Relaxed structures: TiMoSi4

In TiMoSi4, one Mo atom in 6 was replaced by Nb or W. All runs used one cell of 36 atoms, in which the atoms and the lattice relaxed.

Nb substituting for Mo in TiMoSi4 (F222), 1 in 6, relaxed in PBEsol (Quantum ESPRESSO):
{"group": "C222", "cell": {"a": 8.536, "b": 14.006, "c": 8.178}, "sites": [["Mo", "2a", 0, 0, 0], ["Mo", "4g", 0, 0.3328, 0], ["Mo", "4h", 0, 0.1671, 0.5], ["Nb", "2c", 0, 0.5, 0.5], ["Si", "4i", 0, 0, 0.3378], ["Si", "4j", 0, 0.5, 0.1596], ["Si", "4k", 0.25, 0.25, 0.5955], ["Si", "4k", 0.25, 0.25, 0.903], ["Si", "8l", 0.0002, 0.3324, 0.3389], ["Si", "8l", 0.0004, 0.1662, 0.8393], ["Si", "8l", 0.2478, 0.0843, 0.404], ["Si", "8l", 0.2499, 0.0833, 0.095], ["Ti", "4k", 0.25, 0.25, 0.2474], ["Ti", "8l", 0.2493, 0.4168, 0.7489]]}

W substituting for Mo in TiMoSi4 (F222), 1 in 6, relaxed in PBEsol (Quantum ESPRESSO):
{"group": "C222", "cell": {"a": 8.52, "b": 13.948, "c": 8.174}, "sites": [["Mo", "2a", 0, 0, 0], ["Mo", "4g", 0, 0.3334, 0], ["Mo", "4h", 0, 0.1668, 0.5], ["Si", "4i", 0, 0, 0.3389], ["Si", "4j", 0, 0.5, 0.1606], ["Si", "4k", 0.25, 0.25, 0.5959], ["Si", "4k", 0.25, 0.25, 0.904], ["Si", "8l", 0, 0.333, 0.3392], ["Si", "8l", 0.0001, 0.1665, 0.8392], ["Si", "8l", 0.2496, 0.0838, 0.4033], ["Si", "8l", 0.2499, 0.0833, 0.0956], ["Ti", "4k", 0.25, 0.25, 0.2492], ["Ti", "8l", 0.2494, 0.4168, 0.7493], ["W", "2c", 0, 0.5, 0.5]]}
